Relaxed structures: Sr4AuZn3

Biaxial strain was applied to Sr4AuZn3 in the (001) plane. Positive strain is tensile. Indices refer to the conventional cell of the ordered crystal (Pmm2). The atoms and the rest of the lattice relaxed, so that the only stress is the imposed one.

Sr4AuZn3 (Pmm2), relaxed in PBEsol (our DFT code):
{"group": "Pmm2", "cell": {"a": 4.502, "b": 4.506, "c": 11.671}, "sites": [["Au", "1a", 0, 0, 0.7103], ["Sr", "1a", 0, 0, 0.999], ["Sr", "1b", 0, 0.5, 0.2918], ["Sr", "1c", 0.5, 0, 0.5088], ["Sr", "1d", 0.5, 0.5, 0.7897], ["Zn", "1b", 0, 0.5, 0.5883], ["Zn", "1c", 0.5, 0, 0.2025], ["Zn", "1d", 0.5, 0.5, 0.0906]]}

Sr4AuZn3 (Pmm2), relaxed in HSE06 (our DFT code):
{"group": "Pmm2", "cell": {"a": 4.513, "b": 4.67, "c": 12.157}, "sites": [["Au", "1a", 0, 0, 0.7082], ["Sr", "1a", 0, 0, 0.9982], ["Sr", "1b", 0, 0.5, 0.2925], ["Sr", "1c", 0.5, 0, 0.5103], ["Sr", "1d", 0.5, 0.5, 0.7892], ["Zn", "1b", 0, 0.5, 0.5908], ["Zn", "1c", 0.5, 0, 0.2035], ["Zn", "1d", 0.5, 0.5, 0.0883]]}

Sr4AuZn3 (Pmm2), relaxed in vdW-DF-C09 (SIESTA):
{"group": "Pmm2", "cell": {"a": 4.407, "b": 4.491, "c": 11.705}, "sites": [["Au", "1a", 0, 0, 0.7141], ["Sr", "1a", 0, 0, 0.9995], ["Sr", "1b", 0, 0.5, 0.2926], ["Sr", "1c", 0.5, 0, 0.5061], ["Sr", "1d", 0.5, 0.5, 0.7914], ["Zn", "1b", 0, 0.5, 0.5839], ["Zn", "1c", 0.5, 0, 0.2055], ["Zn", "1d", 0.5, 0.5, 0.0877]]}

Sr4AuZn3 (Pmm2), -1% biaxial strain in the (001) plane, relaxed in r2SCAN (our DFT code):
{"group": "Pmm2", "cell": {"a": 4.528, "b": 4.533, "c": 11.93}, "sites": [["Au", "1a", 0, 0, 0.2893], ["Sr", "1a", 0, 0, 0.0004], ["Sr", "1b", 0, 0.5, 0.4909], ["Sr", "1c", 0.5, 0, 0.7089], ["Sr", "1d", 0.5, 0.5, 0.2107], ["Zn", "1b", 0, 0.5, 0.799], ["Zn", "1c", 0.5, 0, 0.4105], ["Zn", "1d", 0.5, 0.5, 0.9092]]}

Sr4AuZn3 (Pmm2), -1% biaxial strain in the (001) plane, relaxed in PBEsol (our DFT code):
{"group": "Pmm2", "cell": {"a": 4.457, "b": 4.461, "c": 11.817}, "sites": [["Au", "1a", 0, 0, 0.7111], ["Sr", "1a", 0, 0, 0.999], ["Sr", "1b", 0, 0.5, 0.2921], ["Sr", "1c", 0.5, 0, 0.5088], ["Sr", "1d", 0.5, 0.5, 0.7895], ["Zn", "1b", 0, 0.5, 0.5877], ["Zn", "1c", 0.5, 0, 0.2027], ["Zn", "1d", 0.5, 0.5, 0.0901]]}

Sr4AuZn3 (Pmm2), -1% biaxial strain in the (001) plane, relaxed in HSE06 (our DFT code):
{"group": "Pmm2", "cell": {"a": 4.469, "b": 4.623, "c": 12.291}, "sites": [["Au", "1a", 0, 0, 0.7088], ["Sr", "1a", 0, 0, 0.9983], ["Sr", "1b", 0, 0.5, 0.2927], ["Sr", "1c", 0.5, 0, 0.51], ["Sr", "1d", 0.5, 0.5, 0.7891], ["Zn", "1b", 0, 0.5, 0.5903], ["Zn", "1c", 0.5, 0, 0.2034], ["Zn", "1d", 0.5, 0.5, 0.0884]]}

Sr4AuZn3 (Pmm2), -1% biaxial strain in the (001) plane, relaxed in vdW-DF-C09 (SIESTA):
{"group": "Pmm2", "cell": {"a": 4.362, "b": 4.445, "c": 11.845}, "sites": [["Au", "1a", 0, 0, 0.7145], ["Sr", "1a", 0, 0, 0.9993], ["Sr", "1b", 0, 0.5, 0.2931], ["Sr", "1c", 0.5, 0, 0.506], ["Sr", "1d", 0.5, 0.5, 0.7915], ["Zn", "1b", 0, 0.5, 0.5834], ["Zn", "1c", 0.5, 0, 0.2058], ["Zn", "1d", 0.5, 0.5, 0.0874]]}

Sr4AuZn3 (Pmm2), -2% biaxial strain in the (001) plane, relaxed in r2SCAN (our DFT code):
{"group": "Pmm2", "cell": {"a": 4.482, "b": 4.488, "c": 12.099}, "sites": [["Au", "1a", 0, 0, 0.2888], ["Sr", "1a", 0, 0, 0.0003], ["Sr", "1b", 0, 0.5, 0.4908], ["Sr", "1c", 0.5, 0, 0.7088], ["Sr", "1d", 0.5, 0.5, 0.211], ["Zn", "1b", 0, 0.5, 0.799], ["Zn", "1c", 0.5, 0, 0.4107], ["Zn", "1d", 0.5, 0.5, 0.9096]]}

Sr4AuZn3 (Pmm2), -2% biaxial strain in the (001) plane, relaxed in PBEsol (our DFT code):
{"group": "Pmm2", "cell": {"a": 4.412, "b": 4.416, "c": 11.974}, "sites": [["Au", "1a", 0, 0, 0.7116], ["Sr", "1a", 0, 0, 0.9989], ["Sr", "1b", 0, 0.5, 0.2925], ["Sr", "1c", 0.5, 0, 0.5088], ["Sr", "1d", 0.5, 0.5, 0.7894], ["Zn", "1b", 0, 0.5, 0.5874], ["Zn", "1c", 0.5, 0, 0.2028], ["Zn", "1d", 0.5, 0.5, 0.0897]]}

Sr4AuZn3 (Pmm2), -2% biaxial strain in the (001) plane, relaxed in HSE06 (our DFT code):
{"group": "Pmm2", "cell": {"a": 4.424, "b": 4.577, "c": 12.438}, "sites": [["Au", "1a", 0, 0, 0.7091], ["Sr", "1a", 0, 0, 0.9983], ["Sr", "1b", 0, 0.5, 0.293], ["Sr", "1c", 0.5, 0, 0.5097], ["Sr", "1d", 0.5, 0.5, 0.789], ["Zn", "1b", 0, 0.5, 0.5901], ["Zn", "1c", 0.5, 0, 0.2031], ["Zn", "1d", 0.5, 0.5, 0.0886]]}

Sr4AuZn3 (Pmm2), -2% biaxial strain in the (001) plane, relaxed in vdW-DF-C09 (SIESTA):
{"group": "Pmm2", "cell": {"a": 4.318, "b": 4.4, "c": 11.985}, "sites": [["Au", "1a", 0, 0, 0.7146], ["Sr", "1a", 0, 0, 0.9993], ["Sr", "1b", 0, 0.5, 0.2936], ["Sr", "1c", 0.5, 0, 0.5055], ["Sr", "1d", 0.5, 0.5, 0.7915], ["Zn", "1b", 0, 0.5, 0.5831], ["Zn", "1c", 0.5, 0, 0.206], ["Zn", "1d", 0.5, 0.5, 0.0875]]}

Sr4AuZn3 (Pmm2), -3% biaxial strain in the (001) plane, relaxed in r2SCAN (our DFT code):
{"group": "Pmm2", "cell": {"a": 4.437, "b": 4.442, "c": 12.293}, "sites": [["Au", "1a", 0, 0, 0.2888], ["Sr", "1a", 0, 0, 0.0002], ["Sr", "1b", 0, 0.5, 0.4906], ["Sr", "1c", 0.5, 0, 0.7087], ["Sr", "1d", 0.5, 0.5, 0.2112], ["Zn", "1b", 0, 0.5, 0.7991], ["Zn", "1c", 0.5, 0, 0.4106], ["Zn", "1d", 0.5, 0.5, 0.9098]]}

Sr4AuZn3 (Pmm2), -3% biaxial strain in the (001) plane, relaxed in PBEsol (our DFT code):
{"group": "Pmm2", "cell": {"a": 4.367, "b": 4.371, "c": 12.15}, "sites": [["Au", "1a", 0, 0, 0.7118], ["Sr", "1a", 0, 0, 0.9989], ["Sr", "1b", 0, 0.5, 0.2927], ["Sr", "1c", 0.5, 0, 0.5087], ["Sr", "1d", 0.5, 0.5, 0.7894], ["Zn", "1b", 0, 0.5, 0.5875], ["Zn", "1c", 0.5, 0, 0.2027], ["Zn", "1d", 0.5, 0.5, 0.0895]]}

Sr4AuZn3 (Pmm2), -3% biaxial strain in the (001) plane, relaxed in HSE06 (our DFT code):
{"group": "Pmm2", "cell": {"a": 4.379, "b": 4.53, "c": 12.616}, "sites": [["Au", "1a", 0, 0, 0.709], ["Sr", "1a", 0, 0, 0.9984], ["Sr", "1b", 0, 0.5, 0.2934], ["Sr", "1c", 0.5, 0, 0.5096], ["Sr", "1d", 0.5, 0.5, 0.7888], ["Zn", "1b", 0, 0.5, 0.5902], ["Zn", "1c", 0.5, 0, 0.2027], ["Zn", "1d", 0.5, 0.5, 0.0889]]}

Sr4AuZn3 (Pmm2), -3% biaxial strain in the (001) plane, relaxed in vdW-DF-C09 (SIESTA):
{"group": "Pmm2", "cell": {"a": 4.274, "b": 4.355, "c": 12.134}, "sites": [["Au", "1a", 0, 0, 0.7147], ["Sr", "1a", 0, 0, 0.9989], ["Sr", "1b", 0, 0.5, 0.2941], ["Sr", "1c", 0.5, 0, 0.5053], ["Sr", "1d", 0.5, 0.5, 0.7918], ["Zn", "1b", 0, 0.5, 0.5829], ["Zn", "1c", 0.5, 0, 0.2053], ["Zn", "1d", 0.5, 0.5, 0.0879]]}

Sr4AuZn3 (Pmm2), -3% biaxial strain in the (001) plane, other dimensions held, relaxed in r2SCAN (our DFT code):
{"group": "Pmm2", "cell": {"a": 4.437, "b": 4.442, "c": 11.775}, "sites": [["Au", "1a", 0, 0, 0.2876], ["Sr", "1a", 0, 0, 0.0007], ["Sr", "1b", 0, 0.5, 0.4934], ["Sr", "1c", 0.5, 0, 0.7075], ["Sr", "1d", 0.5, 0.5, 0.2094], ["Zn", "1b", 0, 0.5, 0.7969], ["Zn", "1c", 0.5, 0, 0.4132], ["Zn", "1d", 0.5, 0.5, 0.9102]]}

Sr4AuZn3 (Pmm2), -3% biaxial strain in the (001) plane, other dimensions held, relaxed in PBEsol (our DFT code):
{"group": "Pmm2", "cell": {"a": 4.367, "b": 4.371, "c": 11.671}, "sites": [["Au", "1a", 0, 0, 0.713], ["Sr", "1a", 0, 0, 0.9986], ["Sr", "1b", 0, 0.5, 0.2934], ["Sr", "1c", 0.5, 0, 0.5063], ["Sr", "1d", 0.5, 0.5, 0.791], ["Zn", "1b", 0, 0.5, 0.5852], ["Zn", "1c", 0.5, 0, 0.2047], ["Zn", "1d", 0.5, 0.5, 0.0888]]}

Sr4AuZn3 (Pmm2), -3% biaxial strain in the (001) plane, other dimensions held, relaxed in HSE06 (our DFT code):
{"group": "Pmm2", "cell": {"a": 4.379, "b": 4.53, "c": 12.155}, "sites": [["Au", "1a", 0, 0, 0.7107], ["Sr", "1a", 0, 0, 0.9977], ["Sr", "1b", 0, 0.5, 0.294], ["Sr", "1c", 0.5, 0, 0.5077], ["Sr", "1d", 0.5, 0.5, 0.7902], ["Zn", "1b", 0, 0.5, 0.5879], ["Zn", "1c", 0.5, 0, 0.205], ["Zn", "1d", 0.5, 0.5, 0.0878]]}

Sr4AuZn3 (Pmm2), -3% biaxial strain in the (001) plane, other dimensions held, relaxed in vdW-DF-C09 (SIESTA):
{"group": "Pmm2", "cell": {"a": 4.274, "b": 4.355, "c": 11.706}, "sites": [["Au", "1a", 0, 0, 0.7157], ["Sr", "1a", 0, 0, 0.9986], ["Sr", "1b", 0, 0.5, 0.2946], ["Sr", "1c", 0.5, 0, 0.5038], ["Sr", "1d", 0.5, 0.5, 0.7927], ["Zn", "1b", 0, 0.5, 0.5813], ["Zn", "1c", 0.5, 0, 0.2067], ["Zn", "1d", 0.5, 0.5, 0.0875]]}
